Relaxed structures: PdGaO2

One point defect at a time was put into PdGaO2: Ga vacancy; Pd vacancy; H interstitial. The perfect cell has 32 atoms. Its lattice was held, and the atoms relaxed.

PdGaO2 (P63/mmc), relaxed in PBEsol (VASP):
{"group": "P6_3/mmc", "cell": {"a": 2.928, "c": 12.109}, "sites": [["Ga", "2a", 0, 0, 0], ["O", "4f", "1/3", "2/3", 0.0844], ["Pd", "2c", "1/3", "2/3", 0.25]]}

A neutral Ga vacancy in PdGaO2 (P63/mmc), 32-atom cell, relaxed in r2SCAN (VASP):
{"group": "P-3m1", "cell": {"a": 5.872, "c": 12.163}, "sites": [["Ga", "1b", 0, 0, 0.5], ["Ga", "3e", 0, 0.5, 0], ["Ga", "3f", 0, 0.5, 0.5], ["O", "2d", "1/3", "2/3", 0.5839], ["O", "2d", "1/3", "2/3", 0.9144], ["O", "6i", 0.1665, 0.333, 0.4153], ["O", "6i", 0.1761, 0.3523, 0.0878], ["Pd", "2d", "1/3", "2/3", 0.7513], ["Pd", "6i", 0.1714, 0.3427, 0.2459]]}

A neutral Ga vacancy in PdGaO2 (P63/mmc), 32-atom cell, relaxed in PBEsol (VASP):
{"group": "P-3m1", "cell": {"a": 5.856, "c": 12.109}, "sites": [["Ga", "1b", 0, 0, 0.5], ["Ga", "3e", 0, 0.5, 0], ["Ga", "3f", 0, 0.5, 0.5], ["O", "2d", "1/3", "2/3", 0.5845], ["O", "2d", "1/3", "2/3", 0.9139], ["O", "6i", 0.1665, 0.333, 0.4144], ["O", "6i", 0.1753, 0.3506, 0.0883], ["Pd", "2d", "1/3", "2/3", 0.7512], ["Pd", "6i", 0.1713, 0.3426, 0.2462]]}

A neutral Pd vacancy in PdGaO2 (P63/mmc), 32-atom cell, relaxed in r2SCAN (VASP):
{"group": "P-6m2", "cell": {"a": 5.872, "c": 12.163}, "sites": [["Ga", "2h", "1/3", "2/3", 0.2512], ["Ga", "6n", 0.3281, 0.164, 0.2469], ["O", "2g", 0, 0, 0.1691], ["O", "2i", "2/3", "1/3", 0.3329], ["O", "6n", 0.0016, 0.5008, 0.1658], ["O", "6n", 0.1682, 0.3364, 0.3355], ["Pd", "1f", "2/3", "1/3", 0.5], ["Pd", "3j", 0.0023, 0.5012, 0], ["Pd", "3k", 0.1684, 0.3368, 0.5]]}

A neutral Pd vacancy in PdGaO2 (P63/mmc), 32-atom cell, relaxed in PBEsol (VASP):
{"group": "P-6m2", "cell": {"a": 5.856, "c": 12.109}, "sites": [["Ga", "2h", "1/3", "2/3", 0.2512], ["Ga", "6n", 0.3278, 0.1639, 0.2467], ["O", "2g", 0, 0, 0.1683], ["O", "2i", "2/3", "1/3", 0.3335], ["O", "6n", 0.0016, 0.5008, 0.1649], ["O", "6n", 0.1683, 0.3365, 0.3362], ["Pd", "1f", "2/3", "1/3", 0.5], ["Pd", "3j", 0.0022, 0.5011, 0], ["Pd", "3k", 0.1686, 0.3372, 0.5]]}

A neutral H interstitial in PdGaO2 (P63/mmc), 32-atom cell, relaxed in r2SCAN (VASP):
{"group": "P-6m2", "cell": {"a": 5.872, "c": 12.163}, "sites": [["Ga", "2i", "2/3", "1/3", 0.252], ["Ga", "6n", 0.1668, 0.3335, 0.2499], ["H", "1a", 0, 0, 0], ["O", "2g", 0, 0, 0.3333], ["O", "2h", "1/3", "2/3", 0.1664], ["O", "6n", 0.001, 0.5005, 0.334], ["O", "6n", 0.3361, 0.1681, 0.167], ["Pd", "1b", 0, 0, 0.5], ["Pd", "1c", "1/3", "2/3", 0], ["Pd", "3j", 0.3446, 0.1723, 0], ["Pd", "3k", 0.0009, 0.5004, 0.5]]}

A neutral H interstitial in PdGaO2 (P63/mmc), 32-atom cell, relaxed in PBEsol (VASP):
{"group": "P-6m2", "cell": {"a": 5.856, "c": 12.109}, "sites": [["Ga", "2i", "2/3", "1/3", 0.2522], ["Ga", "6n", 0.1668, 0.3335, 0.2498], ["H", "1a", 0, 0, 0], ["O", "2g", 0, 0, 0.334], ["O", "2h", "1/3", "2/3", 0.1655], ["O", "6n", 0.0011, 0.5005, 0.3347], ["O", "6n", 0.3363, 0.1682, 0.1662], ["Pd", "1b", 0, 0, 0.5], ["Pd", "1c", "1/3", "2/3", 0], ["Pd", "3j", 0.345, 0.1725, 0], ["Pd", "3k", 0.001, 0.5005, 0.5]]}
